Relaxed structures: CdHg3STe3

Biaxial strain was applied to CdHg3STe3 in the (001) plane. Positive strain is tensile. Indices refer to the conventional cell of the ordered crystal (Amm2). The atoms and the rest of the lattice relaxed, so that the only stress is the imposed one.

CdHg3STe3 (Amm2), relaxed in GAM (VASP):
{"group": "Amm2", "cell": {"a": 4.666, "b": 9.369, "c": 13.252}, "sites": [["Cd", "2a", 0, 0, 0.4825], ["Hg", "2a", 0, 0, 0.0037], ["Hg", "4e", 0.5, 0.2363, 0.2564], ["S", "2b", 0.5, 0, 0.3769], ["Te", "2b", 0.5, 0, 0.8752], ["Te", "4d", 0, 0.2458, 0.6245]]}

CdHg3STe3 (Amm2), relaxed in r2SCAN+D4 (our DFT code):
{"group": "Amm2", "cell": {"a": 4.507, "b": 9.03, "c": 12.759}, "sites": [["Cd", "2a", 0, 0, 0.4818], ["Hg", "2a", 0, 0, 0.0037], ["Hg", "4e", 0.5, 0.2345, 0.257], ["S", "2b", 0.5, 0, 0.3765], ["Te", "2b", 0.5, 0, 0.8745], ["Te", "4d", 0, 0.2445, 0.6248]]}

CdHg3STe3 (Amm2), relaxed in HISS (our DFT code):
{"group": "Amm2", "cell": {"a": 4.516, "b": 8.964, "c": 12.683}, "sites": [["Cd", "2a", 0, 0, 0.4828], ["Hg", "2a", 0, 0, 0.0021], ["Hg", "4e", 0.5, 0.2361, 0.2559], ["S", "2b", 0.5, 0, 0.3758], ["Te", "2b", 0.5, 0, 0.8756], ["Te", "4d", 0, 0.2459, 0.6259]]}

CdHg3STe3 (Amm2), relaxed in AM05 (SIESTA):
{"group": "Amm2", "cell": {"a": 4.541, "b": 9.083, "c": 12.898}, "sites": [["Cd", "2a", 0, 0, 0.4828], ["Hg", "2a", 0, 0, 0.0024], ["Hg", "4e", 0.5, 0.2333, 0.2571], ["S", "2b", 0.5, 0, 0.3765], ["Te", "2b", 0.5, 0, 0.8738], ["Te", "4d", 0, 0.2452, 0.6251]]}

CdHg3STe3 (Amm2), -0.8% biaxial strain in the (001) plane, relaxed in r2SCAN (our DFT code):
{"group": "Amm2", "cell": {"a": 4.488, "b": 8.997, "c": 12.964}, "sites": [["Cd", "2a", 0, 0, 0.4813], ["Hg", "2a", 0, 0, 0.0045], ["Hg", "4e", 0.5, 0.2355, 0.2569], ["S", "2b", 0.5, 0, 0.3757], ["Te", "2b", 0.5, 0, 0.8752], ["Te", "4d", 0, 0.244, 0.6247]]}

CdHg3STe3 (Amm2), -0.8% biaxial strain in the (001) plane, relaxed in PBEsol (our DFT code):
{"group": "Amm2", "cell": {"a": 4.447, "b": 8.908, "c": 12.84}, "sites": [["Cd", "2a", 0, 0, 0.4814], ["Hg", "2a", 0, 0, 0.0045], ["Hg", "4e", 0.5, 0.2352, 0.257], ["S", "2b", 0.5, 0, 0.3753], ["Te", "2b", 0.5, 0, 0.8752], ["Te", "4d", 0, 0.2435, 0.6248]]}

CdHg3STe3 (Amm2), -0.8% biaxial strain in the (001) plane, relaxed in GAM (VASP):
{"group": "Amm2", "cell": {"a": 4.629, "b": 9.294, "c": 13.385}, "sites": [["Cd", "2a", 0, 0, 0.4819], ["Hg", "2a", 0, 0, 0.0043], ["Hg", "4e", 0.5, 0.2367, 0.2564], ["S", "2b", 0.5, 0, 0.3765], ["Te", "2b", 0.5, 0, 0.8756], ["Te", "4d", 0, 0.2451, 0.6244]]}

CdHg3STe3 (Amm2), -0.8% biaxial strain in the (001) plane, relaxed in r2SCAN+D4 (our DFT code):
{"group": "Amm2", "cell": {"a": 4.471, "b": 8.957, "c": 12.908}, "sites": [["Cd", "2a", 0, 0, 0.4809], ["Hg", "2a", 0, 0, 0.0048], ["Hg", "4e", 0.5, 0.2355, 0.2569], ["S", "2b", 0.5, 0, 0.3757], ["Te", "2b", 0.5, 0, 0.8754], ["Te", "4d", 0, 0.2434, 0.6247]]}

CdHg3STe3 (Amm2), -0.8% biaxial strain in the (001) plane, relaxed in HISS (our DFT code) (doubtful: the k-mesh, or the interpolation on it, may be too coarse):
{"group": "Amm2", "cell": {"a": 4.479, "b": 8.889, "c": 12.814}, "sites": [["Cd", "2a", 0, 0, 0.4814], ["Hg", "2a", 0, 0, 0.0039], ["Hg", "4e", 0.5, 0.2378, 0.2559], ["S", "2b", 0.5, 0, 0.3745], ["Te", "2b", 0.5, 0, 0.8769], ["Te", "4d", 0, 0.2442, 0.6258]]}

CdHg3STe3 (Amm2), +0.8% biaxial strain in the (001) plane, relaxed in r2SCAN (our DFT code):
{"group": "Amm2", "cell": {"a": 4.561, "b": 9.142, "c": 12.67}, "sites": [["Cd", "2a", 0, 0, 0.4831], ["Hg", "2a", 0, 0, 0.0022], ["Hg", "4e", 0.5, 0.2336, 0.2571], ["S", "2b", 0.5, 0, 0.3773], ["Te", "2b", 0.5, 0, 0.8736], ["Te", "4d", 0, 0.2461, 0.6249]]}

CdHg3STe3 (Amm2), +0.8% biaxial strain in the (001) plane, relaxed in PBEsol (our DFT code):
{"group": "Amm2", "cell": {"a": 4.519, "b": 9.052, "c": 12.549}, "sites": [["Cd", "2a", 0, 0, 0.4832], ["Hg", "2a", 0, 0, 0.0022], ["Hg", "4e", 0.5, 0.2333, 0.2572], ["S", "2b", 0.5, 0, 0.3769], ["Te", "2b", 0.5, 0, 0.8734], ["Te", "4d", 0, 0.2458, 0.6249]]}

CdHg3STe3 (Amm2), +0.8% biaxial strain in the (001) plane, relaxed in GAM (VASP):
{"group": "Amm2", "cell": {"a": 4.703, "b": 9.443, "c": 13.117}, "sites": [["Cd", "2a", 0, 0, 0.4831], ["Hg", "2a", 0, 0, 0.0029], ["Hg", "4e", 0.5, 0.2357, 0.2564], ["S", "2b", 0.5, 0, 0.3772], ["Te", "2b", 0.5, 0, 0.8748], ["Te", "4d", 0, 0.2464, 0.6245]]}

CdHg3STe3 (Amm2), +0.8% biaxial strain in the (001) plane, relaxed in r2SCAN+D4 (our DFT code):
{"group": "Amm2", "cell": {"a": 4.543, "b": 9.102, "c": 12.607}, "sites": [["Cd", "2a", 0, 0, 0.4828], ["Hg", "2a", 0, 0, 0.0024], ["Hg", "4e", 0.5, 0.2334, 0.2571], ["S", "2b", 0.5, 0, 0.3774], ["Te", "2b", 0.5, 0, 0.8736], ["Te", "4d", 0, 0.2456, 0.6249]]}

CdHg3STe3 (Amm2), +0.8% biaxial strain in the (001) plane, relaxed in HISS (our DFT code) (doubtful: the k-mesh, or the interpolation on it, may be too coarse):
{"group": "Amm2", "cell": {"a": 4.551, "b": 9.032, "c": 12.576}, "sites": [["Cd", "2a", 0, 0, 0.4843], ["Hg", "2a", 0, 0, 0.0005], ["Hg", "4e", 0.5, 0.2348, 0.256], ["S", "2b", 0.5, 0, 0.3769], ["Te", "2b", 0.5, 0, 0.8743], ["Te", "4d", 0, 0.2474, 0.6261]]}

CdHg3STe3 (Amm2), +1.6% biaxial strain in the (001) plane, relaxed in r2SCAN (our DFT code):
{"group": "Amm2", "cell": {"a": 4.597, "b": 9.215, "c": 12.514}, "sites": [["Cd", "2a", 0, 0, 0.4841], ["Hg", "2a", 0, 0, 0.0009], ["Hg", "4e", 0.5, 0.2326, 0.2571], ["S", "2b", 0.5, 0, 0.3782], ["Te", "2b", 0.5, 0, 0.8727], ["Te", "4d", 0, 0.2471, 0.625]]}

CdHg3STe3 (Amm2), +1.6% biaxial strain in the (001) plane, relaxed in PBEsol (our DFT code):
{"group": "Amm2", "cell": {"a": 4.555, "b": 9.124, "c": 12.395}, "sites": [["Cd", "2a", 0, 0, 0.4841], ["Hg", "2a", 0, 0, 0.0011], ["Hg", "4e", 0.5, 0.2325, 0.2573], ["S", "2b", 0.5, 0, 0.3776], ["Te", "2b", 0.5, 0, 0.8726], ["Te", "4d", 0, 0.2467, 0.625]]}

CdHg3STe3 (Amm2), +1.6% biaxial strain in the (001) plane, relaxed in GAM (VASP):
{"group": "Amm2", "cell": {"a": 4.741, "b": 9.518, "c": 12.975}, "sites": [["Cd", "2a", 0, 0, 0.4837], ["Hg", "2a", 0, 0, 0.0022], ["Hg", "4e", 0.5, 0.2352, 0.2564], ["S", "2b", 0.5, 0, 0.3775], ["Te", "2b", 0.5, 0, 0.8746], ["Te", "4d", 0, 0.247, 0.6246]]}

CdHg3STe3 (Amm2), +1.6% biaxial strain in the (001) plane, relaxed in r2SCAN+D4 (our DFT code):
{"group": "Amm2", "cell": {"a": 4.579, "b": 9.174, "c": 12.451}, "sites": [["Cd", "2a", 0, 0, 0.4839], ["Hg", "2a", 0, 0, 0.0009], ["Hg", "4e", 0.5, 0.2323, 0.2572], ["S", "2b", 0.5, 0, 0.3785], ["Te", "2b", 0.5, 0, 0.8725], ["Te", "4d", 0, 0.2469, 0.625]]}

CdHg3STe3 (Amm2), +1.6% biaxial strain in the (001) plane, relaxed in HISS (our DFT code) (doubtful: the k-mesh, or the interpolation on it, may be too coarse):
{"group": "Amm2", "cell": {"a": 4.587, "b": 9.104, "c": 12.449}, "sites": [["Cd", "2a", 0, 0, 0.4854], ["Hg", "2a", 0, 0, 0.9992], ["Hg", "4e", 0.5, 0.2336, 0.2561], ["S", "2b", 0.5, 0, 0.3778], ["Te", "2b", 0.5, 0, 0.8731], ["Te", "4d", 0, 0.2486, 0.6261]]}

CdHg3STe3 (Amm2), +1.6% biaxial strain in the (001) plane, relaxed in AM05 (SIESTA):
{"group": "Amm2", "cell": {"a": 4.614, "b": 9.227, "c": 12.592}, "sites": [["Cd", "2a", 0, 0, 0.4842], ["Hg", "2a", 0, 0, 0.0007], ["Hg", "4e", 0.5, 0.2322, 0.2573], ["S", "2b", 0.5, 0, 0.3776], ["Te", "2b", 0.5, 0, 0.8726], ["Te", "4d", 0, 0.2468, 0.6251]]}

CdHg3STe3 (Amm2), +1.6% biaxial strain in the (001) plane, other dimensions held, relaxed in r2SCAN (our DFT code):
{"group": "Amm2", "cell": {"a": 4.597, "b": 9.215, "c": 12.819}, "sites": [["Cd", "2a", 0, 0, 0.4834], ["Hg", "2a", 0, 0, 0.0021], ["Hg", "4e", 0.5, 0.2342, 0.2569], ["S", "2b", 0.5, 0, 0.377], ["Te", "2b", 0.5, 0, 0.874], ["Te", "4d", 0, 0.2467, 0.6249]]}

CdHg3STe3 (Amm2), +1.6% biaxial strain in the (001) plane, other dimensions held, relaxed in PBEsol (our DFT code):
{"group": "Amm2", "cell": {"a": 4.555, "b": 9.124, "c": 12.697}, "sites": [["Cd", "2a", 0, 0, 0.4837], ["Hg", "2a", 0, 0, 0.002], ["Hg", "4e", 0.5, 0.2339, 0.2571], ["S", "2b", 0.5, 0, 0.3765], ["Te", "2b", 0.5, 0, 0.8737], ["Te", "4d", 0, 0.2465, 0.6249]]}

CdHg3STe3 (Amm2), +1.6% biaxial strain in the (001) plane, other dimensions held, relaxed in GAM (VASP):
{"group": "Amm2", "cell": {"a": 4.741, "b": 9.518, "c": 13.254}, "sites": [["Cd", "2a", 0, 0, 0.4831], ["Hg", "2a", 0, 0, 0.0029], ["Hg", "4e", 0.5, 0.2361, 0.2563], ["S", "2b", 0.5, 0, 0.3772], ["Te", "2b", 0.5, 0, 0.8752], ["Te", "4d", 0, 0.2469, 0.6245]]}

CdHg3STe3 (Amm2), +1.6% biaxial strain in the (001) plane, other dimensions held, relaxed in r2SCAN+D4 (our DFT code):
{"group": "Amm2", "cell": {"a": 4.579, "b": 9.174, "c": 12.76}, "sites": [["Cd", "2a", 0, 0, 0.4831], ["Hg", "2a", 0, 0, 0.0023], ["Hg", "4e", 0.5, 0.2341, 0.2569], ["S", "2b", 0.5, 0, 0.377], ["Te", "2b", 0.5, 0, 0.874], ["Te", "4d", 0, 0.2463, 0.6249]]}

CdHg3STe3 (Amm2), +1.6% biaxial strain in the (001) plane, other dimensions held, relaxed in HISS (our DFT code):
{"group": "Amm2", "cell": {"a": 4.587, "b": 9.104, "c": 12.69}, "sites": [["Cd", "2a", 0, 0, 0.4845], ["Hg", "2a", 0, 0, 0.0006], ["Hg", "4e", 0.5, 0.2354, 0.2559], ["S", "2b", 0.5, 0, 0.3764], ["Te", "2b", 0.5, 0, 0.8747], ["Te", "4d", 0, 0.2479, 0.6261]]}
